Relaxed structures: Ba2PtNi3

A uniaxial stress strained Ba2PtNi3 along [0001]. Positive strain is tensile. Indices refer to the conventional cell of the ordered crystal (R-3m). On the cubic axes of the simpler crystal in which Ni and Pt aren't told apart, [0001] is of the type <111>. The atoms and the rest of the lattice relaxed, so that the only stress is the imposed one.

Ba2PtNi3 (R-3m), relaxed in r2SCAN+SOC:
{"group": "R-3m", "cell": {"a": 5.463, "c": 13.035}, "sites": [["Ba", "6c", 0, 0, 0.3737], ["Ni", "9d", 0, 0.5, 0.5], ["Pt", "3a", 0, 0, 0]]}

Ba2PtNi3 (R-3m), -2% uniaxial strain along [0001], relaxed in r2SCAN:
{"group": "R-3m", "cell": {"a": 5.493, "c": 12.845}, "sites": [["Ba", "6c", 0, 0, 0.3724], ["Ni", "9d", 0, 0.5, 0.5], ["Pt", "3a", 0, 0, 0]]}

Ba2PtNi3 (R-3m), -2% uniaxial strain along [0001], relaxed in PBEsol:
{"group": "R-3m", "cell": {"a": 5.416, "c": 12.682}, "sites": [["Ba", "6c", 0, 0, 0.3727], ["Ni", "9d", 0, 0.5, 0.5], ["Pt", "3a", 0, 0, 0]]}

Ba2PtNi3 (R-3m), -2% uniaxial strain along [0001], relaxed in HSE06:
{"group": "R-3m", "cell": {"a": 5.485, "c": 12.816}, "sites": [["Ba", "6c", 0, 0, 0.372], ["Ni", "9d", 0, 0.5, 0.5], ["Pt", "3a", 0, 0, 0]]}

Ba2PtNi3 (R-3m), -1% uniaxial strain along [0001], relaxed in r2SCAN:
{"group": "R-3m", "cell": {"a": 5.471, "c": 12.976}, "sites": [["Ba", "6c", 0, 0, 0.3733], ["Ni", "9d", 0, 0.5, 0.5], ["Pt", "3a", 0, 0, 0]]}

Ba2PtNi3 (R-3m), -1% uniaxial strain along [0001], relaxed in PBEsol:
{"group": "R-3m", "cell": {"a": 5.396, "c": 12.811}, "sites": [["Ba", "6c", 0, 0, 0.3735], ["Ni", "9d", 0, 0.5, 0.5], ["Pt", "3a", 0, 0, 0]]}

Ba2PtNi3 (R-3m), -1% uniaxial strain along [0001], relaxed in HSE06:
{"group": "R-3m", "cell": {"a": 5.464, "c": 12.947}, "sites": [["Ba", "6c", 0, 0, 0.3729], ["Ni", "9d", 0, 0.5, 0.5], ["Pt", "3a", 0, 0, 0]]}

Ba2PtNi3 (R-3m), +1% uniaxial strain along [0001], relaxed in r2SCAN:
{"group": "R-3m", "cell": {"a": 5.43, "c": 13.238}, "sites": [["Ba", "6c", 0, 0, 0.3751], ["Ni", "9d", 0, 0.5, 0.5], ["Pt", "3a", 0, 0, 0]]}

Ba2PtNi3 (R-3m), +1% uniaxial strain along [0001], relaxed in PBEsol:
{"group": "R-3m", "cell": {"a": 5.356, "c": 13.07}, "sites": [["Ba", "6c", 0, 0, 0.3751], ["Ni", "9d", 0, 0.5, 0.5], ["Pt", "3a", 0, 0, 0]]}

Ba2PtNi3 (R-3m), +1% uniaxial strain along [0001], relaxed in HSE06:
{"group": "R-3m", "cell": {"a": 5.426, "c": 13.209}, "sites": [["Ba", "6c", 0, 0, 0.3748], ["Ni", "9d", 0, 0.5, 0.5], ["Pt", "3a", 0, 0, 0]]}

Ba2PtNi3 (R-3m), +2% uniaxial strain along [0001], relaxed in r2SCAN:
{"group": "R-3m", "cell": {"a": 5.411, "c": 13.369}, "sites": [["Ba", "6c", 0, 0, 0.376], ["Ni", "9d", 0, 0.5, 0.5], ["Pt", "3a", 0, 0, 0]]}

Ba2PtNi3 (R-3m), +2% uniaxial strain along [0001], relaxed in PBEsol:
{"group": "R-3m", "cell": {"a": 5.337, "c": 13.199}, "sites": [["Ba", "6c", 0, 0, 0.3759], ["Ni", "9d", 0, 0.5, 0.5], ["Pt", "3a", 0, 0, 0]]}

Ba2PtNi3 (R-3m), +2% uniaxial strain along [0001], relaxed in r2SCAN+SOC:
{"group": "R-3m", "cell": {"a": 5.424, "c": 13.293}, "sites": [["Ba", "6c", 0, 0, 0.3754], ["Ni", "9d", 0, 0.5, 0.5], ["Pt", "3a", 0, 0, 0]]}

Ba2PtNi3 (R-3m), +2% uniaxial strain along [0001], relaxed in HSE06:
{"group": "R-3m", "cell": {"a": 5.407, "c": 13.339}, "sites": [["Ba", "6c", 0, 0, 0.3757], ["Ni", "9d", 0, 0.5, 0.5], ["Pt", "3a", 0, 0, 0]]}

Ba2PtNi3 (R-3m), +2% uniaxial strain along [0001], other dimensions held, relaxed in r2SCAN:
{"group": "R-3m", "cell": {"a": 5.45, "c": 13.369}, "sites": [["Ba", "6c", 0, 0, 0.3754], ["Ni", "9d", 0, 0.5, 0.5], ["Pt", "3a", 0, 0, 0]]}

Ba2PtNi3 (R-3m), +2% uniaxial strain along [0001], other dimensions held, relaxed in PBEsol:
{"group": "R-3m", "cell": {"a": 5.375, "c": 13.199}, "sites": [["Ba", "6c", 0, 0, 0.3754], ["Ni", "9d", 0, 0.5, 0.5], ["Pt", "3a", 0, 0, 0]]}

Ba2PtNi3 (R-3m), +2% uniaxial strain along [0001], other dimensions held, relaxed in HSE06:
{"group": "R-3m", "cell": {"a": 5.445, "c": 13.339}, "sites": [["Ba", "6c", 0, 0, 0.3751], ["Ni", "9d", 0, 0.5, 0.5], ["Pt", "3a", 0, 0, 0]]}
